Computed properties of BeHgPb2S4 (P-42m)

BeHgPb2S4 was modelled from BeCd3S4 (P-43m) by replacing Cd by Hg, then replacing 66.7% of the Hg by Pb in an ordered pattern.

Method
Structure relaxed by r2SCAN in the program VASP. Also run on that structure: the hybrid HSE06 (VASP). Relaxed separately: PBEsol (GPAW).

Computing times, on virtual CPUs of a shared AMD EPYC server
Method | k-points | One run
r2SCAN (VASP) | 7×7×7 | not given
PBEsol (GPAW) | 7×7×7 | 3.4 min on 2 CPUs
HSE06 (VASP) | 6×6×6 | not given
HSE06+BSE (VASP) | 6×6×6 | not given
One run is the wall time to compute the 8-atom cell from scratch, at fixed geometry with those k-points, plus any analysis of its bands, orbitals and charges, which differs between methods. HSE06 (VASP) takes its exact exchange from every second k-point along each axis. The time of a method with +BSE in its name includes its semilocal bands and screening, but not the run whose gap it borrows.

A machine-learned potential finds that this structure, once disturbed, distorts and gains at least 86 meV per atom. Spin-orbit coupling is left out of the properties listed below, though the crystal holds Hg and Pb. The formation energy's elemental references include the S8 molecule. Optical values are for the mean permittivity over polarisations, from direct transitions, broadened by 0.1 eV or more, and lack excitons, local fields and phonons. They have a k-mesh of their own (14×14×14), which can leave them a few per cent off. For HSE06 they come from the transitions of r2SCAN, all moved by the difference between the direct gaps, which can jump by a few tenths of an eV where that gap changes its k-point or its bands. The onset of absorption is not the band gap. In tests on known crystals, it was typically 23% too low in PBEsol and 8% too low in r2SCAN, but 9% too high with the hybrid HSE06. In tests on transparent crystals, the index at 589 nm was typically 11% too high in PBEsol and 6% too high in r2SCAN, and 3 or 4% off with the hybrid HSE06. In tests on known crystals, the index and extinction at 193 nm were typically 0.1 off, and at times 0.6. A method whose gap is too narrow can find absorption in a crystal that is really transparent at that wavelength.

Properties
Band gap (eV): r2SCAN gives 0.48, HSE06 gives 0.89, PBEsol gives 0.20
Formation energy (eV/atom): r2SCAN gives −0.456, PBEsol gives −0.375
Volume per atom (Å³): r2SCAN gives 26.40, PBEsol gives 25.72
Onset of strong absorption (10 per μm), in eV: r2SCAN gives 1.80, HSE06 gives 2.18, PBEsol gives 1.52
Reflectance at 589 nm (%): r2SCAN gives 30.4, HSE06 gives 30.8, PBEsol gives 31.4
Refractive index at 589 nm: r2SCAN gives 3.14, HSE06 gives 3.46, PBEsol gives 3.21
Extinction coefficient at 193 nm: r2SCAN gives 1.57, HSE06 gives 2.02, PBEsol gives 1.72
Harmonic-mean electron mass (m_e): r2SCAN gives 0.442

In r2SCAN the gap is indirect; the valence edge is mainly S p and Pb s; the conduction edge is mainly Pb p and Be s.

Structure
Tetragonal, P-42m (No. 111), with a = 5.785 Å, c = 6.310 Å
Be 1a (0, 0, 0)
S 4n (0.218, 0.218, 0.191)
Pb 2f (0, 1/2, 1/2)
Hg 1d (1/2, 1/2, 0)

Be has 4 S at 2.16 Å; Hg has 4 S at 2.60 Å; Pb has 4 S at 2.84 Å.